Computed properties of GaNbS2Se2 (P2/m)

This crystal was derived from GaVS2Se2 (P2/m; itself made from SnSe2 by substitution) by replacing V by Nb.

VASP relaxed the cell in PBE+D3(BJ), with PBE PAW potentials (S, Ga_d, Se, Nb_sv), a 500 eV cutoff, Gaussian smearing of 0.1 eV.

Computing times, on virtual CPUs of a shared server
Method | k-points | One run
PBE+D3(BJ) (VASP) | 7×12×7 | 4.4 min on 1 CPU
One run is the wall time to compute the 6-atom cell from scratch, at fixed geometry with those k-points, plus any analysis of its bands, orbitals and charges, which differs between methods.

A machine-learned potential finds that this structure, once disturbed, distorts and gains at least 16 meV per atom. The density of states is a broadened average over interpolated bands, and can be 20% or more from the value at the Fermi level itself. The formation energy's elemental references include the S8 molecule.

Property | PBE+D3(BJ)
Formation energy (eV/atom) | −0.643
Volume per atom (Å³) | 21.01
Density of states at E_F (states/eV per atom) | 0.27

It has no band gap in PBE+D3(BJ), and the states at the Fermi level are mainly Se p, Nb d and S p.

The crystal is monoclinic, P2/m (No. 10), with a = 5.680 Å, b = 3.477 Å, c = 6.390 Å, β = 92.8°. Its sites are S 2m (0.252, 0, 0.161); Nb 1b (0, 1/2, 0); Ga 1c (0, 0, 1/2); Se 2n (0.263, 1/2, 0.675).